Relaxed structures: SrPbZrTiO6

A uniaxial stress strained SrPbZrTiO6 along [001]. Positive strain is tensile. Indices refer to the conventional cell of the ordered crystal (Pmm2). On the tetragonal axes of the simpler crystal in which Sr and Pb aren't told apart, [001] is of the type <001>. The atoms and the rest of the lattice relaxed, so that the only stress is the imposed one.

SrPbZrTiO6 (Pmm2), relaxed in PBE (VASP):
{"group": "Pmm2", "cell": {"a": 5.681, "b": 5.705, "c": 4.288}, "sites": [["O", "1a", 0, 0, 0.066], ["O", "1d", 0.5, 0.5, 0.0315], ["O", "4i", 0.2443, 0.2394, 0.5617], ["Pb", "1b", 0, 0.5, 0.924], ["Sr", "1c", 0.5, 0, 0.9652], ["Ti", "1a", 0, 0, 0.48], ["Zr", "1d", 0.5, 0.5, 0.5004]]}

SrPbZrTiO6 (Pmm2), -3% uniaxial strain along [001], relaxed in PBE (VASP):
{"group": "Pmm2", "cell": {"a": 5.72, "b": 5.745, "c": 4.159}, "sites": [["O", "1a", 0, 0, 0.0556], ["O", "1d", 0.5, 0.5, 0.0276], ["O", "4i", 0.2449, 0.2388, 0.5557], ["Pb", "1b", 0, 0.5, 0.9319], ["Sr", "1c", 0.5, 0, 0.9806], ["Ti", "1a", 0, 0, 0.4851], ["Zr", "1d", 0.5, 0.5, 0.5105]]}

SrPbZrTiO6 (Pmm2), -1.5% uniaxial strain along [001], relaxed in PBE (VASP):
{"group": "Pmm2", "cell": {"a": 5.701, "b": 5.725, "c": 4.224}, "sites": [["O", "1a", 0, 0, 0.0608], ["O", "1d", 0.5, 0.5, 0.0292], ["O", "4i", 0.2446, 0.2391, 0.5588], ["Pb", "1b", 0, 0.5, 0.9279], ["Sr", "1c", 0.5, 0, 0.9728], ["Ti", "1a", 0, 0, 0.4824], ["Zr", "1d", 0.5, 0.5, 0.5057]]}

SrPbZrTiO6 (Pmm2), +1.5% uniaxial strain along [001], relaxed in PBE (VASP):
{"group": "Pmm2", "cell": {"a": 5.661, "b": 5.685, "c": 4.352}, "sites": [["O", "1a", 0, 0, 0.071], ["O", "1d", 0.5, 0.5, 0.0344], ["O", "4i", 0.2441, 0.2397, 0.5645], ["Pb", "1b", 0, 0.5, 0.9202], ["Sr", "1c", 0.5, 0, 0.9579], ["Ti", "1a", 0, 0, 0.4779], ["Zr", "1d", 0.5, 0.5, 0.4947]]}

SrPbZrTiO6 (Pmm2), +3% uniaxial strain along [001], relaxed in PBE (VASP):
{"group": "Pmm2", "cell": {"a": 5.642, "b": 5.665, "c": 4.417}, "sites": [["O", "1a", 0, 0, 0.0758], ["O", "1d", 0.5, 0.5, 0.0378], ["O", "4i", 0.2439, 0.24, 0.5669], ["Pb", "1b", 0, 0.5, 0.9164], ["Sr", "1c", 0.5, 0, 0.9511], ["Ti", "1a", 0, 0, 0.4759], ["Zr", "1d", 0.5, 0.5, 0.4893]]}

SrPbZrTiO6 (Pmm2), +3% uniaxial strain along [001], other dimensions held, relaxed in PBE (VASP):
{"group": "Pmm2", "cell": {"a": 5.681, "b": 5.705, "c": 4.417}, "sites": [["O", "1a", 0, 0, 0.0777], ["O", "1d", 0.5, 0.5, 0.0393], ["O", "4i", 0.244, 0.2401, 0.5668], ["Pb", "1b", 0, 0.5, 0.9124], ["Sr", "1c", 0.5, 0, 0.9495], ["Ti", "1a", 0, 0, 0.477], ["Zr", "1d", 0.5, 0.5, 0.4906]]}
